Computed properties of Zr2Ta2FeCo (P4212)

This crystal was modelled from Ta4FeCo (I422) by making a 1 + 1 superlattice of Ta and Zr (001) planes.

How was it computed?
VASP relaxed the cell in r2SCAN, with PBE PAW potentials (Fe, Co, Zr_sv, Ta_pv), a 450 eV cutoff, Gaussian smearing of 0.1 eV. That geometry also served for AM05 (Quantum ESPRESSO). A copy was also relaxed with PBEsol (VASP) and the machine-learned potential MACE-MPA-0.

Computing times, on virtual CPUs of a shared Intel Xeon server
Method | k-points | One run
r2SCAN (VASP) | 6×5×5 | not given
r2SCAN (GPAW) | 6×5×5 | 4.2 min on 8 CPUs
PBEsol (VASP) | 6×5×5 | not given
AM05 (Quantum ESPRESSO) | 6×5×5 | not given
MS0 (VASP) | 6×5×5 | not given
MS2 (VASP) | 6×5×5 | not given
MACE-MPA-0 | n/a | under 1 s on 1 CPU
One run is the wall time to compute the 12-atom cell from scratch, at fixed geometry with those k-points, plus any analysis of its bands, orbitals and charges, which differs between methods.

The properties listed below are for a state with no moment on Co or Fe. The density of states is a broadened average over interpolated bands, and can be 20% or more from the value at the Fermi level itself.

Where are the atoms?
{"space_group": "P4212 (No. 90)", "abc_angstrom": [6.131, 6.131, 5.325], "angles": [90, 90, 90], "sites": [["Fe", "2c", 0, 0.5, 0.2686], ["Co", "2c", 0.5, 0, 0.2538], ["Zr", "4e", 0.3341, 0.3341, 0], ["Ta", "4f", 0.1684, 0.1684, 0.5]]}

What does the calculation predict?
Property | Method and value
Formation energy (eV/atom) | r2SCAN gives −0.008, PBEsol gives −0.169, MACE-MPA-0 gives −0.149
Volume per atom (Å³) | r2SCAN gives 16.68, PBEsol gives 16.25, MACE-MPA-0 gives 16.91
Bulk modulus (GPa) | MACE-MPA-0 gives 170
Density of states within 0.4 eV of E_F (states/eV per atom) | r2SCAN gives 1.09, PBEsol gives 1.17, AM05 gives 1.18

It has no band gap in r2SCAN, and the states at the Fermi level are mainly Zr d, Ta d and Fe d. The hybrid HSE06 in the program VASP has no result, as it failed a test of convergence.

What is known of its stability?
At 0 K, MACE-MPA-0 finds no imaginary vibration in a supercell of 24 atoms.